Relaxed structures: Ti2Mo2CN

Films of Ti2Mo2CN with (100) faces were cut to different thicknesses. Each has the bulk's composition, and bare surfaces. Indices refer to the conventional cell of the ordered crystal (Imm2). On the tetragonal axes of the simpler crystal in which Ti and Mo aren't told apart, (100) is of the type {100}. The in-plane lattice was held at the bulk's, and all atoms relaxed.

Ti2Mo2CN (Imm2), relaxed in PBE (VASP):
{"group": "Imm2", "cell": {"a": 4.203, "b": 4.259, "c": 8.537}, "sites": [["C", "2a", 0, 0, 0.0028], ["Mo", "2a", 0, 0, 0.2421], ["Mo", "2b", 0, 0.5, 0.4862], ["N", "2b", 0, 0.5, 0.2473], ["Ti", "2a", 0, 0, 0.7607], ["Ti", "2b", 0, 0.5, 0.0109]]}

The (100) surface of Ti2Mo2CN (Imm2), 4.2 Å film, relaxed in PBE (VASP):
12
Lattice="4.2586 0 0 0 8.5368 0 0 0 15.0996" pbc="T T F"
C 2.129 4.263 6.108
N 0 2.13 6.267
Ti 0 4.106 6.469
Mo 2.129 2.226 6.579
Ti 2.129 6.28 6.651
Mo 0 0.202 6.844
Mo 2.129 4.471 8.256
Ti 0 2.011 8.449
Mo 0 6.495 8.521
Ti 2.129 8.375 8.63
N 2.129 6.399 8.833
C 0 8.532 8.991

The (100) surface of Ti2Mo2CN (Imm2), 6.3 Å film, relaxed in PBE (VASP):
18
Lattice="4.2586 0 0 0 8.5368 0 0 0 17.1993" pbc="T T F"
C 2.129 4.305 6.326
N 0 2.172 6.388
Ti 0 4.157 6.636
Ti 2.129 6.302 6.603
Mo 0 0.205 6.665
Mo 2.129 2.266 6.679
Ti 0 2.063 8.6
Mo 2.129 4.27 8.6
Mo 0 6.322 8.6
N 2.129 6.351 8.6
Ti 2.129 8.425 8.6
C 0 8.451 8.6
Mo 0 0.205 10.534
Mo 2.129 2.266 10.52
Ti 0 4.157 10.564
Ti 2.129 6.302 10.596
N 0 2.172 10.811
C 2.129 4.305 10.873

The (100) surface of Ti2Mo2CN (Imm2), 8.4 Å film, relaxed in PBE (VASP):
24
Lattice="4.2586 0 0 0 8.5368 0 0 0 19.2989" pbc="T T F"
C 2.129 4.349 6.308
N 0 2.205 6.389
Ti 0 4.183 6.602
Ti 2.129 6.334 6.625
Mo 0 0.245 6.712
Mo 2.129 2.31 6.703
Ti 0 2.055 8.625
Mo 2.129 4.267 8.596
N 2.129 6.354 8.604
C 0 8.441 8.633
Mo 0 6.328 8.653
Ti 2.129 8.418 8.66
Mo 2.129 2.06 10.646
Ti 0 4.149 10.639
N 0 2.086 10.694
C 2.129 4.172 10.666
Ti 2.129 6.323 10.674
Mo 0 8.536 10.702
Mo 2.129 4.513 12.587
Mo 0 6.579 12.595
Ti 0 2.066 12.674
Ti 2.129 8.451 12.697
N 2.129 6.474 12.91
C 0 0.081 12.991
